Monoclinic Sr4PbSeI2 from first principles

This crystal was modelled from Ba4PbSeI2 (P2/m) by replacing Ba by Sr.

Method
Structure relaxed by r2SCAN in the program VASP. Also run on that structure: the hybrid HSE06 (VASP). Relaxed separately: PBEsol (VASP) and the machine-learned potential SevenNet-0.

Computing times, on virtual CPUs of a shared Intel Xeon server
Method | k-points | One run
r2SCAN (VASP) | 5×8×5 | not given
r2SCAN (GPAW) | 5×8×5 | 7.2 min on 8 CPUs
PBEsol (VASP) | 5×8×5 | not given
rSCAN (VASP) | 5×8×5 | not given
MS1 (VASP) | 5×8×5 | not given
HSE06 (VASP) | 3×4×3 | not given
HSE12s (VASP) | 3×4×3 | not given
SevenNet-0 | n/a | under 1 s on 1 CPU
One run is the wall time to compute the 8-atom cell from scratch, at fixed geometry with those k-points, plus any analysis of its bands, orbitals and charges, which differs between methods.

Spin-orbit coupling is left out of the properties listed below, though the crystal holds I and Pb. The formation energy's elemental references include the I2 molecule. The density of states is a broadened average over interpolated bands, and can be 20% or more from the value at the Fermi level itself.

Structure
Monoclinic, P2/m (No. 10), with a = 8.155 Å, b = 4.799 Å, c = 8.409 Å, β = 109.3°
Se 1e (1/2, 1/2, 0)
I 1f (0, 1/2, 1/2), 1g (1/2, 0, 1/2)
Sr 2m (0.737, 0, 0.205), 2n (0.234, 1/2, 0.209)
Pb 1a (0, 0, 0)

Stability
At 0 K, SevenNet-0 finds a vibration that is very soft or unstable.

Properties
Property | Method and value
Band gap (eV) | r2SCAN gives 0.12, HSE06 gives 0.32, PBEsol gives 0.00
Formation energy (eV/atom) | r2SCAN gives −1.610, PBEsol gives −1.397, SevenNet-0 gives −1.327
Volume per atom (Å³) | r2SCAN gives 38.84, PBEsol gives 36.67, SevenNet-0 gives 38.91
Bulk modulus (GPa) | SevenNet-0 gives 19
Density of states at E_F (states/eV per atom) | PBEsol gives 0.22

The r2SCAN gap is so narrow that the bands may be crossed or inverted.